AuLiCu2 (P4/mmm)

AuLiCu2 was modelled from AuAgCu2 (P4/mmm) by replacing Ag by Li.

Method
Our DFT code relaxed the cell in r2SCAN, with our DFT code's soft PAW datasets, plane waves to 500 eV, Gaussian smearing of 0.1 eV. A copy was also relaxed with the hybrid HSE06 (our DFT code).

Computing times, on virtual CPUs of a shared AMD EPYC server
Method | k-points | One run
r2SCAN (our DFT code) | 10×10×11 | 30 s on 1 CPU
OFR2 (VASP) | 10×10×11 | not given
LAK (VASP) | 10×10×11 | not given
HISS (our DFT code) | 8×8×9 | 30 s on 4 CPUs
HSE06 (our DFT code) | 8×8×9 | 27 s on 4 CPUs
One run is the wall time to compute the 4-atom cell from scratch, at fixed geometry with those k-points, plus any analysis of its bands, orbitals and charges, which differs between methods.

The plasma energy is the unscreened one, from the bands' slopes on the Fermi surface, which was sampled on a fine grid of its own, and not on the k-mesh. It is not the plasmon's energy, which is shifted by transitions between bands. Among metals that have been measured, Drude fits to optical data mostly come within 10% of such values for simple and noble metals. They are up to about 40% lower for transition metals and their compounds, and lower still for strongly correlated ones. The mean over directions is a root mean square. Spin-orbit coupling can matter with Au: in tests on metals with 5d elements, it lowered the plasma energy by 5% typically and 17% at most. The resistivity is only the part that phonons cause in a perfect, ordered crystal, by the Boltzmann equation with harmonic phonons and no thermal expansion. In tests, half of 74 compounds measured 1.1 to 2 times r2SCAN's value, or 1.2 to 2.1 times PBEsol's, in part from their defects. A quarter measured more, carbides often several times as much, and a few about a third less than was computed. Spin-orbit coupling is left out, and can matter with Au: in tests with Ta, W, Re, Ir and Pt, leaving it out put the resistivity 4 to 36% low. The mean over directions is the inverse of the mean conductivity, and is near a polycrystal's value. HSE06 tends to make a metal's bands too wide and its moments too large, so a GGA is often nearer to measurement.

Structure
The crystal is tetragonal (P4/mmm). Its primitive cell in POSCAR format:
AuLiCu2
1.0
3.6719 0 0
0 3.6719 0
0 0 3.865
Cu Li Au
2 1 1
Direct
0 0.5 0.5
0.5 0 0.5
0 0 0
0.5 0.5 0

Properties
Property | Method and value
Formation energy (eV/atom) | r2SCAN gives −0.191, HSE06 gives −0.208
Volume per atom (Å³) | r2SCAN gives 13.03, HSE06 gives 13.48
Resistivity from phonons at 300 K (mean over directions), in μΩ cm | r2SCAN gives 4.23
Drude plasma energy (mean over directions), in eV | r2SCAN gives 7.42

It has no band gap in r2SCAN. It has none in HISS or HSE06 either.

Stability
At 0 K, r2SCAN finds no imaginary vibration in a supercell of 144 atoms.